Computed properties of HfTa5C6 (C2/m)

The starting structure is that of TaC (Fm-3m), with 1/6 of the Ta replaced by Hf in one ordered arrangement.

Method
The geometry is from PBE (Quantum ESPRESSO, 50 Ry cutoff) under symmetry constraints. Values from the machine-learned potential SevenNet-0 follow a separate relaxation.

Computing times, on virtual CPUs of a shared server
Method | k-points | One run
PBE (Quantum ESPRESSO) | 9×6×9 | 4.7 min on 16 CPUs
SevenNet-0 | n/a | under 1 s on 1 CPU
One run is the wall time to compute the 12-atom cell from scratch, at fixed geometry with those k-points, plus any analysis of its bands, orbitals and charges, which differs between methods.

The density of states is a broadened average over interpolated bands, and can be 20% or more from the value at the Fermi level itself. The formation energy's elemental references include diamond-cubic C. The k-mesh alone can make changes of about 3% in the density of states, so its trend here is hardly resolved.

Structure
data_HfTa5C6
_symmetry_space_group_name_H-M 'C2/m'
_symmetry_Int_Tables_number 12
_cell_length_a 16.526
_cell_length_b 3.185
_cell_length_c 5.51
_cell_angle_alpha 90
_cell_angle_beta 109.47
_cell_angle_gamma 90
loop_
_atom_site_label
_atom_site_fract_x
_atom_site_fract_y
_atom_site_fract_z
C1 0.2498 0 0.2488
C2 0.5858 0 0.2569
C3 0.0846 0 0.7471
Hf1 0 0 0
Ta1 0.6675 0 0.0006
Ta2 0.1682 0 0.5025
Ta3 0 0.5 0.5

Stability
At 0 K, SevenNet-0 finds no imaginary vibration in a supercell of 24 atoms.

Properties
Formation energy (eV/atom): PBE gives −0.730, SevenNet-0 gives −0.716
Volume per atom (Å³): PBE gives 11.39, SevenNet-0 gives 11.44
Bulk modulus (GPa): SevenNet-0 gives 307
Density of states within 0.4 eV of E_F (states/eV per atom): PBE gives 0.30

It has no band gap in PBE, and the states at the Fermi level are mainly Ta d.